Crystal record: Ni2Ge2STe3 (R3m)

Ni2Ge2STe3 was modelled from Sn2Ge2STe3 (R3m; itself made from GeTe by substitution) by replacing Sn by Pb, then replacing Pb by Ni.

Method
r2SCAN: meta-GGA DFT, gave the structure
HSE06: hybrid DFT, relaxed for itself
PBEsol: plane-wave DFT, relaxed for itself
MACE-MPA-0: machine-learned potential, relaxed for itself

Computing times, on virtual CPUs of a shared AMD EPYC server
Method | k-points | One run
r2SCAN | 9×9×9 | 2.7 min on 1 CPU
PBEsol | 9×9×9 | 1.7 min on 1 CPU
r2SCAN+rVV10 | 9×9×9 | 1.8 min on 1 CPU
HSE06 | 9×9×9 | 72 s on 16 CPUs
MACE-MPA-0 | n/a | under 1 s on 1 CPU
PBEsol+DMFT (w2dynamics) | 10×10×10 | not given
One run is the wall time to compute the 8-atom cell from scratch, at fixed geometry with those k-points, plus any analysis of its bands, orbitals and charges, which differs between methods. DMFT's k-points and times are for primitive cells, which can have fewer atoms, and one run covers its bands and all the iterations of its loop.

An atom moved by 1.1 Å as the cell relaxed, so its bonds may not be those that it was built with. The properties listed below are for a state with no moment on Ni. The formation energy's elemental references include the S8 molecule. HSE06 tends to make a metal's bands too wide and its moments too large, so a GGA is often nearer to measurement. The density of states is a broadened average over interpolated bands, and can be 20% or more from the value at the Fermi level itself.

Structure
Trigonal, R3m (No. 160, hexagonal axes), with a = 3.825 Å, c = 43.278 Å
S 3a (0, 0, 0.3958)
Ge 3a (0, 0, 0.0244), 3a (0, 0, 0.2494)
Ni 3a (0, 0, 0.4983), 3a (0, 0, 0.7180)
Te 3a (0, 0, 0.6188), 3a (0, 0, 0.8615), 3a (0, 0, 0.1338)

Properties
Property | r2SCAN | HSE06 | PBEsol | MACE-MPA-0
Formation energy (eV/atom) | −0.090 | −0.122 | −0.143 | −0.132
Volume per atom (Å³) | 22.85 | 22.99 | 20.91 | 24.41
Density of states at E_F (states/eV per atom) | 0.39 | 0.30 | 0.44 | n/a
Highest phonon at Γ (cm⁻¹) | 232 | n/a | 251 | 210

It has no band gap in r2SCAN, and the states at the Fermi level are mainly Te p and Ni d. It has none in HSE06 either. Dynamical mean-field theory (PBEsol+DMFT in w2dynamics; U = 8.5 eV and J = 0.93 eV on Ni d; a static U of 3 eV on S p and 2 eV on Te p) describes the paramagnet at 600 K. Such results depend on U and J, and some true Mott insulators stay metals. The paramagnet is a Fermi liquid. It has a mass enhancement of 1.1 and no large unscreened d moment.

Stability
At 0 K, r2SCAN finds no imaginary vibration at the zone centre, though MACE-MPA-0 finds it unstable, with imaginary vibration in a supercell of 32 atoms (down to 32i cm⁻¹).